Relaxed structures: MgPdCuSi

In MgPdCuSi, every Si atom was replaced by Ga or Ge. Each began in the structure of MgPdCuSi, and the atoms and the lattice relaxed within its symmetry.

MgPdCuSi (F-43m), relaxed in PBEsol (VASP):
{"group": "F-43m", "cell": {"a": 6.032}, "sites": [["Cu", "4d", 0.25, 0.25, 0.75], ["Mg", "4a", 0, 0, 0], ["Pd", "4c", 0.25, 0.25, 0.25], ["Si", "4b", 0, 0, 0.5]]}

MgPdCuSi (F-43m), relaxed in GAM (VASP):
{"group": "F-43m", "cell": {"a": 6.022}, "sites": [["Cu", "4d", 0.25, 0.25, 0.75], ["Mg", "4a", 0, 0, 0], ["Pd", "4c", 0.25, 0.25, 0.25], ["Si", "4b", 0, 0, 0.5]]}

MgPdCuSi (F-43m), relaxed in LDA (GPAW):
{"group": "F-43m", "cell": {"a": 5.975}, "sites": [["Cu", "4d", 0.25, 0.25, 0.75], ["Mg", "4a", 0, 0, 0], ["Pd", "4c", 0.25, 0.25, 0.25], ["Si", "4b", 0, 0, 0.5]]}

MgPdCuSi (F-43m), relaxed in SCAN (GPAW):
{"group": "F-43m", "cell": {"a": 6.02}, "sites": [["Cu", "4d", 0.25, 0.25, 0.75], ["Mg", "4a", 0, 0, 0], ["Pd", "4c", 0.25, 0.25, 0.25], ["Si", "4b", 0, 0, 0.5]]}

MgPdCuGa (F-43m), relaxed in PBEsol (VASP):
{"group": "F-43m", "cell": {"a": 6.111}, "sites": [["Cu", "4d", 0.25, 0.25, 0.75], ["Ga", "4b", 0, 0, 0.5], ["Mg", "4a", 0, 0, 0], ["Pd", "4c", 0.25, 0.25, 0.25]]}

MgPdCuGa (F-43m), relaxed in GAM (VASP):
{"group": "F-43m", "cell": {"a": 6.247}, "sites": [["Cu", "4d", 0.25, 0.25, 0.75], ["Ga", "4b", 0, 0, 0.5], ["Mg", "4a", 0, 0, 0], ["Pd", "4c", 0.25, 0.25, 0.25]]}

MgPdCuGa (F-43m), relaxed in LDA (GPAW):
{"group": "F-43m", "cell": {"a": 6.043}, "sites": [["Cu", "4d", 0.25, 0.25, 0.75], ["Ga", "4b", 0, 0, 0.5], ["Mg", "4a", 0, 0, 0], ["Pd", "4c", 0.25, 0.25, 0.25]]}

MgPdCuGa (F-43m), relaxed in SCAN (GPAW):
{"group": "F-43m", "cell": {"a": 6.1}, "sites": [["Cu", "4d", 0.25, 0.25, 0.75], ["Ga", "4b", 0, 0, 0.5], ["Mg", "4a", 0, 0, 0], ["Pd", "4c", 0.25, 0.25, 0.25]]}

MgPdCuGe (F-43m), unstable to distortion according to a learned potential, relaxed in PBEsol (VASP):
{"group": "F-43m", "cell": {"a": 6.15}, "sites": [["Cu", "4d", 0.25, 0.25, 0.75], ["Ge", "4b", 0, 0, 0.5], ["Mg", "4a", 0, 0, 0], ["Pd", "4c", 0.25, 0.25, 0.25]]}

MgPdCuGe (F-43m), unstable to distortion according to a learned potential, relaxed in GAM (VASP):
{"group": "F-43m", "cell": {"a": 6.259}, "sites": [["Cu", "4d", 0.25, 0.25, 0.75], ["Ge", "4b", 0, 0, 0.5], ["Mg", "4a", 0, 0, 0], ["Pd", "4c", 0.25, 0.25, 0.25]]}

MgPdCuGe (F-43m), unstable to distortion according to a learned potential, relaxed in LDA (GPAW):
{"group": "F-43m", "cell": {"a": 6.082}, "sites": [["Cu", "4d", 0.25, 0.25, 0.75], ["Ge", "4b", 0, 0, 0.5], ["Mg", "4a", 0, 0, 0], ["Pd", "4c", 0.25, 0.25, 0.25]]}

MgPdCuGe (F-43m), unstable to distortion according to a learned potential, relaxed in SCAN (GPAW):
{"group": "F-43m", "cell": {"a": 6.132}, "sites": [["Cu", "4d", 0.25, 0.25, 0.75], ["Ge", "4b", 0, 0, 0.5], ["Mg", "4a", 0, 0, 0], ["Pd", "4c", 0.25, 0.25, 0.25]]}

MgPdCuGa (F-43m), held on the lattice of MgPdCuSi, relaxed in r2SCAN (VASP):
{"group": "F-43m", "cell": {"a": 6.045}, "sites": [["Cu", "4d", 0.25, 0.25, 0.75], ["Ga", "4b", 0, 0, 0.5], ["Mg", "4a", 0, 0, 0], ["Pd", "4c", 0.25, 0.25, 0.25]]}

MgPdCuGa (F-43m), held on the lattice of MgPdCuSi, relaxed in PBEsol (VASP):
{"group": "F-43m", "cell": {"a": 6.032}, "sites": [["Cu", "4d", 0.25, 0.25, 0.75], ["Ga", "4b", 0, 0, 0.5], ["Mg", "4a", 0, 0, 0], ["Pd", "4c", 0.25, 0.25, 0.25]]}

MgPdCuGa (F-43m), held on the lattice of MgPdCuSi, relaxed in GAM (VASP):
{"group": "F-43m", "cell": {"a": 6.022}, "sites": [["Cu", "4d", 0.25, 0.25, 0.75], ["Ga", "4b", 0, 0, 0.5], ["Mg", "4a", 0, 0, 0], ["Pd", "4c", 0.25, 0.25, 0.25]]}

MgPdCuGa (F-43m), held on the lattice of MgPdCuSi, relaxed in LDA (GPAW):
{"group": "F-43m", "cell": {"a": 5.976}, "sites": [["Cu", "4d", 0.25, 0.25, 0.75], ["Ga", "4b", 0, 0, 0.5], ["Mg", "4a", 0, 0, 0], ["Pd", "4c", 0.25, 0.25, 0.25]]}

MgPdCuGa (F-43m), held on the lattice of MgPdCuSi, relaxed in SCAN (GPAW):
{"group": "F-43m", "cell": {"a": 6.02}, "sites": [["Cu", "4d", 0.25, 0.25, 0.75], ["Ga", "4b", 0, 0, 0.5], ["Mg", "4a", 0, 0, 0], ["Pd", "4c", 0.25, 0.25, 0.25]]}
